Relaxed structures: SiC

Films of SiC with (10-10) faces were cut to different thicknesses. Hydrogen caps every broken bond. The in-plane lattice was held at the bulk's, and all atoms relaxed.

The (10-10) surface of SiC (P63mc), 5.4 Å film, hydrogen-capped, relaxed in PBE (GPAW):
12
Lattice="3.0966 0 0 0 5.0827 0 0 0 19.3412" pbc="T T F"
H 1.548 2.99 6.469
H 1.548 0.287 6.875
C 1.548 0.647 7.918
Si 1.548 2.538 7.905
Si 0 0 8.776
C 0 3.184 8.776
C 0 0.642 10.565
Si 0 2.542 10.566
C 1.548 3.189 11.423
Si 1.548 5.08 11.437
H 1.548 2.828 12.466
H 1.548 0.449 12.872

The (10-10) surface of SiC (P63mc), 8.0 Å film, hydrogen-capped, relaxed in PBE (GPAW):
16
Lattice="3.0966 0 0 0 5.0827 0 0 0 22.0178" pbc="T T F"
H 1.548 2.988 6.466
H 1.548 0.285 6.871
C 1.548 0.644 7.914
Si 1.548 2.535 7.901
C 0 3.182 8.772
Si 0 5.082 8.773
C 0 0.64 10.561
Si 0 2.551 10.563
Si 1.548 0.01 11.455
C 1.548 3.182 11.457
C 1.548 0.641 13.246
Si 1.548 2.54 13.245
C 0 3.185 14.104
Si 0 5.076 14.116
H 0 2.826 15.147
H 0 0.446 15.552

The (10-10) surface of SiC (P63mc), 10.7 Å film, hydrogen-capped, relaxed in PBE (GPAW):
20
Lattice="3.0966 0 0 0 5.0827 0 0 0 24.6944" pbc="T T F"
H 1.548 2.986 6.463
H 1.548 0.283 6.867
C 1.548 0.642 7.91
Si 1.548 2.533 7.898
C 0 3.18 8.768
Si 0 5.08 8.769
C 0 0.639 10.557
Si 0 2.549 10.559
Si 1.548 0.01 11.453
C 1.548 3.181 11.452
C 1.548 0.64 13.242
Si 1.548 2.551 13.242
Si 0 0.008 14.135
C 0 3.18 14.138
C 0 0.639 15.926
Si 0 2.539 15.925
C 1.548 3.184 16.784
Si 1.548 5.074 16.797
H 1.548 2.824 17.827
H 1.548 0.445 18.232

The (10-10) surface of SiC (P63mc), 13.4 Å film, hydrogen-capped, relaxed in PBE (GPAW):
24
Lattice="3.0966 0 0 0 5.0827 0 0 0 27.3709" pbc="T T F"
H 1.548 2.985 6.459
H 1.548 0.282 6.862
C 1.548 0.641 7.906
Si 1.548 2.532 7.894
C 0 3.179 8.764
Si 0 5.079 8.765
C 0 0.637 10.553
Si 0 2.548 10.555
Si 1.548 0.009 11.449
C 1.548 3.18 11.448
C 1.548 0.639 13.238
Si 1.548 2.549 13.238
Si 0 0.008 14.133
C 0 3.18 14.133
C 0 0.639 15.923
Si 0 2.55 15.922
Si 1.548 0.006 16.816
C 1.548 3.179 16.818
C 1.548 0.638 18.607
Si 1.548 2.538 18.606
C 0 3.182 19.465
Si 0 5.073 19.477
H 0 2.823 20.509
H 0 0.444 20.912
